Relaxed structures: SrMgZn2Si2

Films of SrMgZn2Si2 with (11-20) faces were cut to different thicknesses. Each has the bulk's composition, and bare surfaces. Indices refer to the conventional cell of the ordered crystal (P-3m1). The in-plane lattice was held at the bulk's, and all atoms relaxed.

SrMgZn2Si2 (P-3m1), relaxed in PBEsol (VASP):
{"group": "P-3m1", "cell": {"a": 4.214, "c": 7.6}, "sites": [["Mg", "1b", 0, 0, 0.5], ["Si", "2d", "1/3", "2/3", 0.7255], ["Sr", "1a", 0, 0, 0], ["Zn", "2d", "1/3", "2/3", 0.31]]}

The (11-20) surface of SrMgZn2Si2 (P-3m1), 4.2 Å film, relaxed in r2SCAN (VASP):
12
Lattice="7.9082 0 0 0 7.2733 0 0 0 15.1069" pbc="T T F"
Mg 3.954 3.637 6.134
Si 2.31 1.367 6.472
Si 5.598 5.906 6.472
Zn 4.858 0.974 6.574
Zn 3.05 6.299 6.574
Sr 0 3.637 6.96
Sr 0 0 8.147
Zn 3.05 2.662 8.533
Zn 4.858 4.611 8.533
Si 5.598 2.27 8.635
Si 2.31 5.004 8.635
Mg 3.954 0 8.973

The (11-20) surface of SrMgZn2Si2 (P-3m1), 4.2 Å film, relaxed in PBEsol (VASP):
12
Lattice="7.6001 0 0 0 7.2984 0 0 0 15.1069" pbc="T T F"
Mg 3.8 3.649 6.151
Zn 4.722 0.989 6.54
Si 2.199 1.365 6.477
Si 5.401 5.933 6.477
Zn 2.878 6.309 6.54
Sr 0 3.649 6.905
Sr 0 0 8.202
Si 5.401 2.284 8.63
Zn 2.878 2.66 8.567
Zn 4.722 4.638 8.567
Si 2.199 5.014 8.63
Mg 3.8 0 8.956

The (11-20) surface of SrMgZn2Si2 (P-3m1), 6.3 Å film, relaxed in r2SCAN (VASP):
18
Lattice="7.9082 0 0 0 7.2733 0 0 0 17.2137" pbc="T T F"
Si 2.41 1.344 6.357
Sr 0 3.637 6.423
Si 5.498 5.93 6.357
Zn 4.974 1.056 6.486
Zn 2.935 6.217 6.486
Mg 3.954 3.637 6.714
Sr 0 0 8.607
Mg 3.954 0 8.607
Zn 2.277 2.374 8.607
Si 5.821 2.386 8.607
Si 2.088 4.888 8.607
Zn 5.631 4.899 8.607
Mg 3.954 3.637 10.5
Zn 4.974 1.056 10.728
Zn 2.935 6.217 10.728
Sr 0 3.637 10.791
Si 2.41 1.344 10.857
Si 5.498 5.93 10.857

The (11-20) surface of SrMgZn2Si2 (P-3m1), 6.3 Å film, relaxed in PBEsol (VASP):
18
Lattice="7.6001 0 0 0 7.2984 0 0 0 17.2137" pbc="T T F"
Si 2.293 1.345 6.356
Sr 0 3.649 6.443
Si 5.307 5.953 6.356
Zn 4.85 1.084 6.457
Mg 3.8 3.649 6.539
Zn 2.75 6.215 6.457
Sr 0 0 8.607
Mg 3.8 0 8.607
Zn 2.27 2.403 8.607
Si 5.546 2.375 8.607
Si 2.054 4.923 8.607
Zn 5.33 4.895 8.607
Mg 3.8 3.649 10.674
Zn 4.85 1.084 10.756
Sr 0 3.649 10.77
Zn 2.75 6.215 10.756
Si 2.293 1.345 10.858
Si 5.307 5.953 10.858

The (11-20) surface of SrMgZn2Si2 (P-3m1), 8.4 Å film, relaxed in r2SCAN (VASP):
24
Lattice="7.9082 0 0 0 7.2733 0 0 0 19.3206" pbc="T T F"
Si 2.383 1.355 6.426
Sr 0 3.637 6.382
Si 5.526 5.918 6.426
Zn 4.884 0.984 6.71
Zn 3.024 6.29 6.71
Mg 3.954 3.637 6.83
Sr 0 0 8.285
Si 5.876 2.41 8.541
Si 2.032 4.863 8.541
Zn 2.101 2.4 8.632
Zn 5.807 4.873 8.632
Mg 3.954 0 9.087
Mg 3.954 3.637 10.234
Zn 5.807 1.236 10.688
Zn 2.101 6.037 10.688
Si 2.032 1.226 10.779
Si 5.876 6.047 10.779
Sr 0 3.637 11.036
Mg 3.954 0 12.49
Zn 3.024 2.653 12.61
Zn 4.884 4.62 12.61
Sr 0 0 12.939
Si 5.526 2.281 12.895
Si 2.383 4.992 12.895

The (11-20) surface of SrMgZn2Si2 (P-3m1), 8.4 Å film, relaxed in PBEsol (VASP):
24
Lattice="7.6001 0 0 0 7.2984 0 0 0 19.3206" pbc="T T F"
Si 2.26 1.354 6.423
Sr 0 3.649 6.364
Si 5.34 5.944 6.423
Zn 4.731 0.998 6.708
Zn 2.869 6.3 6.708
Mg 3.8 3.649 6.826
Sr 0 0 8.289
Si 5.699 2.42 8.549
Si 1.902 4.879 8.549
Zn 1.967 2.412 8.632
Zn 5.633 4.886 8.632
Mg 3.8 0 9.068
Mg 3.8 3.649 10.253
Zn 5.633 1.237 10.689
Zn 1.967 6.062 10.689
Si 1.902 1.23 10.772
Si 5.699 6.069 10.772
Sr 0 3.649 11.032
Mg 3.8 0 12.494
Zn 2.869 2.651 12.613
Zn 4.731 4.647 12.613
Si 5.34 2.295 12.897
Si 2.26 5.003 12.897
Sr 0 0 12.957
